K2WBrCl5 (I4mm)

This crystal was derived from Cs2WCl6 (Fm-3m) by replacing Cs by K, then replacing 16.7% of the Cl by Br in an ordered pattern.

How was it computed?
r2SCAN: meta-GGA DFT (VASP), gave the structure
PBE: plane-wave DFT (GPAW), relaxed for itself
PET-OMat-S: machine-learned potential, relaxed for itself

Computing times, on virtual CPUs of a shared server
Method | k-points | One run
r2SCAN (VASP) | 5×5×5 | not given
r2SCAN (GPAW) | 5×5×5 | 7.4 min on 4 CPUs
PBE (GPAW) | 5×5×5 | 3.8 min on 2 CPUs
PET-OMat-S | n/a | under 1 s on 1 CPU
One run is the wall time to compute the 9-atom cell from scratch, at fixed geometry with those k-points, plus any analysis of its bands, orbitals and charges, which differs between methods.

A machine-learned potential finds that this structure, once disturbed, distorts and gains at least 7 meV per atom. The density of states is a broadened average over interpolated bands, and can be 20% or more from the value at the Fermi level itself. The orbitals' densities at the program's own Fermi level add up to more than the r2SCAN density of states. Two such values in three are over 10% too low, and some by half. The formation energy's elemental references include the Br2 molecule.

Where are the atoms?
The crystal is tetragonal (I4mm). Its primitive cell in extended XYZ format, in Å:
9
Lattice="-3.5544 -3.5544 4.9074 -3.4701 3.4701 4.9074 -7.0244 -0.0843 0" pbc="T T T"
Br -5.242 1.698 4.907
Cl -7.017 -0.076 7.45
Cl -7.017 -0.076 2.365
Cl -8.88 -1.94 4.907
Cl -5.219 -1.874 4.907
Cl -8.814 1.721 4.907
K -10.523 -0.113 7.361
K -3.499 -0.029 2.454
W -10.565 -3.625 4.907

What is known of its stability?
At 0 K, PET-OMat-S finds it unstable, with imaginary vibration at the zone centre (down to 35i cm⁻¹).

What does the calculation predict?
Formation energy (eV/atom): r2SCAN gives −1.481, PBE gives −1.314, PET-OMat-S gives −1.482
Volume per atom (Å³): r2SCAN gives 26.90, PBE gives 28.30, PET-OMat-S gives 29.37
Density of states within 0.4 eV of E_F (states/eV per atom): r2SCAN gives 0.75, PBE gives 0.77

It has no band gap in r2SCAN, and the states at the Fermi level are mainly W d.